Relaxed structures: K2ClBr

Films of K2ClBr with (11-20) faces were cut to different thicknesses. Each has the bulk's composition, and bare surfaces. Indices refer to the conventional cell of the ordered crystal (R-3m). On the cubic axes of the simpler crystal in which Cl and Br aren't told apart, (11-20) is of the type {110}. The in-plane lattice was held at the bulk's, and all atoms relaxed.

The (11-20) surface of K2ClBr (R-3m), 4.4 Å film, relaxed in LDA (VASP):
8
Lattice="7.6411 0 0 -2.5365 7.1911 0 0 0 15.2012" pbc="T T F"
Br -1.268 3.596 6.405
Cl 3.821 0 6.671
K 1.346 1.736 6.654
K 3.759 5.455 6.654
K 5.027 1.859 8.547
Cl 2.552 3.596 8.53
K 0.077 5.332 8.547
Br 0 0 8.796

The (11-20) surface of K2ClBr (R-3m), 6.6 Å film, relaxed in LDA (VASP):
12
Lattice="7.6411 0 0 -2.5365 7.1911 0 0 0 17.4025" pbc="T T F"
Br -1.268 3.596 6.431
Cl 3.821 0 6.635
K 1.396 1.787 6.584
K 3.708 5.404 6.584
Br 0 0 8.701
K 5.047 1.817 8.701
Cl 2.552 3.596 8.701
K 0.058 5.374 8.701
Cl 3.821 0 10.768
K 1.396 1.787 10.819
K 3.708 5.404 10.819
Br -1.268 3.596 10.971

The (11-20) surface of K2ClBr (R-3m), 8.8 Å film, relaxed in LDA (VASP):
16
Lattice="7.6411 0 0 -2.5365 7.1911 0 0 0 19.6037" pbc="T T F"
Br -1.268 3.596 6.439
Cl 3.821 0 6.612
K 1.381 1.794 6.606
K 3.723 5.397 6.606
K 5.021 1.796 8.64
K 0.083 5.395 8.64
Br 0 0 8.702
Cl 2.552 3.596 8.685
Cl 3.821 0 10.919
Br -1.268 3.596 10.902
K 1.351 1.8 10.964
K 3.753 5.392 10.964
K 4.991 1.802 12.997
Cl 2.552 3.596 12.992
K 0.113 5.389 12.997
Br 0 0 13.165
